Relaxed structures: ScTiCu4Al2

One point defect at a time was put into ScTiCu4Al2: Sc-on-Al antisite; Ti-on-Al antisite; Cu vacancy. The perfect cell has 32 atoms. Its lattice was held, and the atoms relaxed.

A neutral Sc-on-Al antisite in ScTiCu4Al2 (Fddd), 32-atom cell, relaxed in r2SCAN:
32
Lattice="-3.0377 -3.0377 -6.0507 -3.0377 -3.0377 6.0507 -6.0754 6.0754 0" pbc="T T T"
Sc -6.075 0 -5.998
Cu -4.46 -1.547 -4.563
Cu -7.691 1.547 -4.563
Al -6.075 0 -3.05
Sc -6.08 -3.018 -3.02
Al -3.038 -3.038 -2.988
Ti -9.067 0 -3.038
Ti -3.084 0 -3.038
Sc -6.07 3.018 -3.02
Cu -7.629 -1.447 -1.496
Cu -4.538 -1.447 -1.503
Cu -1.588 -1.448 -1.491
Cu -10.563 1.448 -1.491
Cu -7.613 1.447 -1.503
Cu -4.522 1.447 -1.496
Ti -6.075 0 -0.061
Al -6.082 -3.045 -0.042
Sc -3.038 -3.038 0.024
Al -6.068 3.045 -0.042
Al -9.096 0.015 0.058
Al -3.055 -0.015 0.058
Cu -4.708 -4.59 1.491
Cu -7.48 -1.484 1.492
Cu -4.728 -1.476 1.493
Cu -7.423 1.476 1.493
Cu -4.671 1.484 1.492
Cu -7.443 4.59 1.491
Sc -3.038 -3.038 2.981
Al -6.075 0 3.078
Cu -4.641 -1.591 4.57
Cu -7.51 1.591 4.57
Ti -3.038 -3.038 6.012

A neutral Sc-on-Al antisite in ScTiCu4Al2 (Fddd), 32-atom cell, relaxed in PBEsol:
32
Lattice="-3.0231 -3.0231 -6.0265 -3.0231 -3.0231 6.0265 -6.0464 6.0464 0" pbc="T T T"
Sc -6.046 0 -5.978
Cu -4.442 -1.539 -4.545
Cu -7.651 1.539 -4.545
Sc -6.052 -3.005 -3.009
Al -3.023 -3.023 -2.975
Ti -9.019 0.001 -3.025
Al -6.046 0 -3.042
Ti -3.074 -0.001 -3.025
Sc -6.041 3.005 -3.009
Cu -7.59 -1.441 -1.489
Cu -4.519 -1.442 -1.496
Cu -1.577 -1.438 -1.489
Cu -10.516 1.438 -1.489
Cu -7.573 1.442 -1.496
Cu -4.503 1.441 -1.489
Ti -6.046 0 -0.056
Al -6.054 -3.032 -0.047
Sc -3.023 -3.023 0.021
Al -6.038 3.032 -0.047
Al -9.052 0.016 0.061
Al -3.041 -0.015 0.061
Cu -4.681 -4.562 1.489
Cu -7.447 -1.479 1.485
Cu -4.702 -1.477 1.491
Cu -7.39 1.477 1.491
Cu -4.646 1.479 1.485
Cu -7.411 4.562 1.489
Sc -3.023 -3.023 2.968
Al -6.046 0 3.068
Cu -4.616 -1.587 4.548
Cu -7.477 1.587 4.548
Ti -3.023 -3.023 5.991

A neutral Ti-on-Al antisite in ScTiCu4Al2 (Fddd), 32-atom cell, relaxed in r2SCAN:
32
Lattice="-3.0377 -3.0377 -6.0507 -3.0377 -3.0377 6.0507 -6.0754 6.0754 0" pbc="T T T"
Sc -6.075 0 -6.025
Cu -4.455 -1.531 -4.561
Cu -7.696 1.531 -4.561
Al -6.075 0 -3.055
Sc -6.078 -3.027 -3.025
Al -3.038 -3.038 -2.995
Ti -9.096 -0.006 -3.034
Ti -3.055 0.006 -3.034
Sc -6.073 3.027 -3.025
Cu -7.618 -1.437 -1.5
Cu -4.541 -1.434 -1.502
Cu -1.544 -1.43 -1.515
Cu -10.607 1.43 -1.515
Cu -7.61 1.434 -1.502
Cu -4.533 1.437 -1.5
Al -6.076 -3.037 -0.036
Sc -3.038 -3.038 0.022
Al -9.107 0.006 0.047
Ti -6.075 0 -0.025
Al -3.043 -0.006 0.047
Al -6.074 3.037 -0.036
Cu -4.668 -4.562 1.513
Cu -7.485 -1.499 1.498
Cu -4.678 -1.504 1.52
Cu -7.472 1.504 1.52
Cu -4.666 1.499 1.498
Cu -7.483 4.562 1.513
Ti -3.038 -3.038 2.99
Al -6.075 0 3.071
Cu -4.59 -1.603 4.543
Cu -7.561 1.603 4.543
Ti -3.038 -3.038 6.02

A neutral Ti-on-Al antisite in ScTiCu4Al2 (Fddd), 32-atom cell, relaxed in PBEsol:
32
Lattice="-3.0231 -3.0231 -6.0265 -3.0231 -3.0231 6.0265 -6.0464 6.0464 0" pbc="T T T"
Sc -6.046 0 -6.002
Cu -4.436 -1.525 -4.544
Cu -7.656 1.525 -4.544
Sc -6.049 -3.016 -3.012
Al -3.023 -3.023 -2.979
Ti -9.048 -0.003 -3.022
Al -6.046 0 -3.046
Ti -3.044 0.003 -3.022
Sc -6.043 3.016 -3.012
Cu -7.581 -1.431 -1.494
Cu -4.521 -1.429 -1.495
Cu -1.54 -1.423 -1.509
Cu -10.553 1.423 -1.509
Cu -7.572 1.429 -1.495
Cu -4.512 1.431 -1.494
Al -6.049 -3.024 -0.041
Sc -3.023 -3.023 0.024
Ti -6.046 0 -0.024
Al -6.044 3.024 -0.041
Al -9.062 0.007 0.052
Al -3.031 -0.007 0.052
Cu -4.646 -4.538 1.507
Cu -7.451 -1.493 1.492
Cu -4.657 -1.502 1.515
Cu -7.436 1.502 1.515
Cu -4.641 1.493 1.492
Cu -7.447 4.538 1.507
Ti -3.023 -3.023 2.978
Al -6.046 0 3.061
Cu -4.572 -1.598 4.524
Cu -7.521 1.598 4.524
Ti -3.023 -3.023 5.993

A neutral Cu vacancy in ScTiCu4Al2 (Fddd), 32-atom cell, relaxed in r2SCAN:
31
Lattice="-3.0377 -3.0377 -6.0507 -3.0377 -3.0377 6.0507 -6.0754 6.0754 0" pbc="T T T"
Cu -4.459 -1.519 -4.553
Cu -7.701 1.509 -4.478
Al -6.062 -0.002 -3.063
Al -3.04 -3.021 -2.971
Ti -3.033 0.004 -3.018
Cu -7.613 1.421 -1.611
Cu -1.536 -1.45 -1.501
Cu -7.559 -1.406 -1.523
Cu -4.57 1.405 -1.512
Cu -10.6 1.453 -1.512
Cu -4.568 -1.423 -1.43
Al -6.068 -3.039 -0.037
Al -9.122 -0.021 0.003
Al -3.038 -0.006 0.038
Al -6.071 3.028 -0.041
Ti -6.165 0.093 0.067
Sc -9.021 2.952 0.086
Cu -4.661 -4.556 1.514
Cu -7.494 -1.541 1.51
Cu -4.66 -1.511 1.456
Cu -4.622 1.52 1.512
Cu -7.491 4.579 1.518
Al -3.059 -3.011 3.019
Al -6.066 0.001 3.048
Sc -3.04 -0.003 3.027
Sc -9.032 0.077 2.953
Ti -6.164 2.943 2.958
Cu -4.562 -1.606 4.545
Cu -7.611 1.607 4.555
Sc -6.084 0.011 6.034
Ti -9.104 3.032 6.044

A neutral Cu vacancy in ScTiCu4Al2 (Fddd), 32-atom cell, relaxed in PBEsol:
31
Lattice="-3.0231 -3.0231 -6.0265 -3.0231 -3.0231 6.0265 -6.0464 6.0464 0" pbc="T T T"
Cu -4.441 -1.511 -4.535
Cu -7.666 1.503 -4.46
Al -6.031 -0.002 -3.055
Al -3.027 -3.002 -2.954
Ti -3.019 0.003 -3.003
Cu -7.581 1.411 -1.616
Cu -7.522 -1.398 -1.517
Cu -1.525 -1.445 -1.494
Cu -10.544 1.444 -1.508
Cu -4.55 1.4 -1.504
Cu -4.552 -1.413 -1.417
Al -6.038 -3.027 -0.042
Al -9.073 -0.017 0.013
Al -3.021 -0.007 0.041
Al -6.047 3.007 -0.039
Ti -6.14 0.097 0.072
Sc -8.976 2.935 0.087
Cu -4.639 -1.505 1.449
Cu -4.641 -4.534 1.509
Cu -7.458 -1.541 1.504
Cu -4.587 1.513 1.505
Cu -7.455 4.565 1.512
Sc -8.986 0.078 2.94
Ti -6.138 2.923 2.939
Al -3.04 -3 2.999
Al -6.041 0.006 3.033
Sc -3.026 -0.004 3.017
Cu -4.542 -1.598 4.524
Cu -7.575 1.599 4.546
Sc -6.054 0.011 6.008
Ti -9.061 3.019 6.019
